Crystal record: ZnNiCu (Imma)

ZnNiCu was built from MgNiCu (Imma) by replacing Mg by Zn.

The geometry is from r2SCAN (500 eV cutoff) under symmetry constraints. Values from PBEsol follow a separate relaxation.

Computing times, on virtual CPUs of a shared Intel Xeon server
Method | k-points | One run
r2SCAN | 10×10×10 | 2.8 min on 2 CPUs
PBEsol | 10×10×10 | 3.6 min on 1 CPU
r2SCAN+rVV10 | 10×10×10 | 2.5 min on 1 CPU
HSE06 | 8×8×8 | 2.4 min on 6 CPUs
One run is the wall time to compute the 6-atom cell from scratch, at fixed geometry with those k-points, plus any analysis of its bands, orbitals and charges, which differs between methods.

A machine-learned potential finds that this structure, once disturbed, distorts and gains at least 109 meV per atom. The properties listed below are for a state with no moment on Ni. The plasma energy is the unscreened one, from the bands' slopes on the Fermi surface, which was sampled on a fine grid of its own, and not on the k-mesh. It is not the plasmon's energy, which is shifted by transitions between bands. Among metals that have been measured, Drude fits to optical data mostly come within 10% of such values for simple and noble metals. They are up to about 40% lower for transition metals and their compounds, and lower still for strongly correlated ones. The mean over directions is a root mean square. The product ρλ of resistivity and mean free path follows from the Fermi surface alone, which was sampled on a fine grid of its own, and not on the k-mesh. It assumes one mean free path λ for all electrons, and gives neither ρ nor λ by itself. The smaller it is, the less resistivity a thin film's or wire's surfaces add. As a guide to real films it is rough: among metals that have been measured, fits to resistivity against thickness match it for some, and are larger for most, at times tenfold. The mean over directions is a harmonic one.

The crystal is orthorhombic, Imma (No. 74), with a = 4.626 Å, b = 4.883 Å, c = 6.539 Å. Its sites are Zn 4e (0, 1/4, 0.369); Ni 4a (0, 0, 0); Cu 4d (1/4, 1/4, 3/4).

Method | Formation energy (eV/atom) | Volume per atom (Å³) | Drude plasma energy (mean over directions), in eV | Resistivity times mean free path, ρλ (mean over directions), in 10⁻¹⁶ Ω m²
r2SCAN | 0.045 | 12.31 | 5.80 | 8.23
PBEsol | 0.029 | 12.20 | 5.70 | 8.09

It has no band gap in r2SCAN. It has none in HSE06 either.

At 0 K, PBEsol finds it unstable, with imaginary vibration at the zone centre (down to 66i cm⁻¹). In r2SCAN it is unstable against its elements.